Relaxed structures: LaGaO3

In LaGaO3, one Ga atom in 6 was replaced by Sb or Te. All runs used one cell of 30 atoms, in which the atoms and the lattice relaxed.

Sb substituting for Ga in LaGaO3 (R-3c), 1 in 6, relaxed in HSE06 (VASP):
{"group": "P-3", "cell": {"a": 5.599, "c": 13.899}, "sites": [["Ga", "1b", 0, 0, 0.5], ["Ga", "2d", "1/3", "2/3", 0.1765], ["Ga", "2d", "1/3", "2/3", 0.6562], ["La", "2c", 0, 0, 0.2604], ["La", "2d", "1/3", "2/3", 0.4183], ["La", "2d", "1/3", "2/3", 0.8856], ["O", "6g", 0.0021, 0.4311, 0.7385], ["O", "6g", 0.0865, 0.3384, 0.1038], ["O", "6g", 0.0968, 0.7639, 0.5792], ["Sb", "1a", 0, 0, 0]]}

Sb substituting for Ga in LaGaO3 (R-3c), 1 in 6, relaxed in PBEsol (VASP):
{"group": "P-3", "cell": {"a": 5.594, "c": 13.835}, "sites": [["Ga", "1b", 0, 0, 0.5], ["Ga", "2d", "1/3", "2/3", 0.1769], ["Ga", "2d", "1/3", "2/3", 0.6563], ["La", "2c", 0, 0, 0.2605], ["La", "2d", "1/3", "2/3", 0.4184], ["La", "2d", "1/3", "2/3", 0.8863], ["O", "6g", 0.002, 0.4305, 0.7385], ["O", "6g", 0.0858, 0.3377, 0.104], ["O", "6g", 0.0957, 0.763, 0.5793], ["Sb", "1a", 0, 0, 0]]}

Sb substituting for Ga in LaGaO3 (R-3c), 1 in 6, relaxed in r2SCAN (VASP):
{"group": "P-3", "cell": {"a": 5.611, "c": 13.865}, "sites": [["Ga", "1b", 0, 0, 0.5], ["Ga", "2d", "1/3", "2/3", 0.1771], ["Ga", "2d", "1/3", "2/3", 0.6577], ["La", "2c", 0, 0, 0.2601], ["La", "2d", "1/3", "2/3", 0.4188], ["La", "2d", "1/3", "2/3", 0.8907], ["O", "6g", 0.0017, 0.4321, 0.7393], ["O", "6g", 0.0889, 0.341, 0.1022], ["O", "6g", 0.099, 0.766, 0.5796], ["Sb", "1a", 0, 0, 0]]}

Te substituting for Ga in LaGaO3 (R-3c), 1 in 6, spin-polarized, relaxed in HSE06 (VASP):
30
Lattice="-2.7742 4.8341 0.049 5.4898 -0.0342 -0.1407 0.3419 0.0604 -14.1594" pbc="T T T"
Te 5.815 0.029 -14.288
O 0.257 2.046 -13.265
La 2.964 1.739 -12.785
O 1.262 4.568 -12.458
O -1.543 4.034 -12.347
Ga 0.132 3.291 -11.599
O 1.642 2.274 -10.828
O 4.397 2.057 -10.664
La 2.838 4.835 -10.507
O -0.01 4.595 -10.074
Ga 2.865 1.601 -9.42
O 2.886 3.417 -8.584
O 1.375 1.158 -8.158
La 0.111 3.221 -8.158
O 4.139 0.954 -8.052
Ga 5.646 0.003 -7.208
O -1.111 3.918 -6.177
La 2.917 1.654 -6.072
O 1.655 3.717 -6.067
O 0.141 1.458 -5.644
Ga 0.162 3.273 -4.807
O 3.035 0.279 -4.156
La 0.19 0.039 -3.72
O -1.37 2.818 -3.563
O 1.385 2.598 -3.398
Ga 2.895 1.58 -2.631
O 4.568 0.839 -1.884
O 1.766 0.305 -1.766
La 0.06 3.13 -1.44
O 2.772 2.829 -0.957

Te substituting for Ga in LaGaO3 (R-3c), 1 in 6, spin-polarized, relaxed in PBEsol (VASP):
30
Lattice="-2.7807 4.8424 0.0405 5.4658 -0.0553 -0.1289 0.3109 0.0669 -14.1116" pbc="T T T"
Te 5.761 0.018 -14.229
O 0.212 2.08 -13.235
La 2.928 1.735 -12.752
O 1.248 4.582 -12.431
O -1.564 4.044 -12.297
Ga 0.108 3.295 -11.569
O 1.62 2.277 -10.805
O 4.367 2.039 -10.609
La 2.795 4.829 -10.461
O -0.037 4.595 -10.048
Ga 2.837 1.595 -9.39
O 2.846 3.404 -8.546
O 1.34 1.16 -8.144
La 0.086 3.223 -8.134
O 4.093 0.931 -8.01
Ga 5.606 -0.015 -7.173
O -1.127 3.936 -6.166
La 2.879 1.645 -6.042
O 1.626 3.707 -6.032
O 0.12 1.463 -5.63
Ga 0.129 3.272 -4.786
O 3.002 0.272 -4.128
La 0.171 0.038 -3.715
O -1.401 2.827 -3.567
O 1.346 2.59 -3.371
Ga 2.858 1.572 -2.607
O 4.53 0.823 -1.88
O 1.717 0.286 -1.744
La 0.037 3.132 -1.424
O 2.756 2.786 -0.942

Te substituting for Ga in LaGaO3 (R-3c), 1 in 6, spin-polarized, relaxed in r2SCAN (VASP):
30
Lattice="-2.7835 4.8466 0.0422 5.5 -0.0389 -0.1354 0.3285 0.0722 -14.1717" pbc="T T T"
Te 5.812 0.038 -14.296
O 0.228 2.071 -13.267
La 2.947 1.742 -12.801
O 1.247 4.581 -12.482
O -1.561 4.053 -12.354
Ga 0.112 3.3 -11.613
O 1.633 2.3 -10.829
O 4.392 2.069 -10.661
La 2.822 4.846 -10.508
O -0.022 4.615 -10.099
Ga 2.861 1.608 -9.426
O 2.887 3.414 -8.572
O 1.365 1.155 -8.176
La 0.102 3.236 -8.173
O 4.135 0.935 -8.064
Ga 5.65 0.003 -7.207
O -1.119 3.955 -6.177
La 2.913 1.656 -6.072
O 1.65 3.737 -6.063
O 0.128 1.477 -5.666
Ga 0.155 3.285 -4.812
O 3.036 0.279 -4.145
La 0.193 0.047 -3.733
O -1.376 2.825 -3.579
O 1.382 2.594 -3.41
Ga 2.903 1.593 -2.633
O 4.575 0.841 -1.889
O 1.768 0.312 -1.759
La 0.065 3.149 -1.437
O 2.786 2.823 -0.973
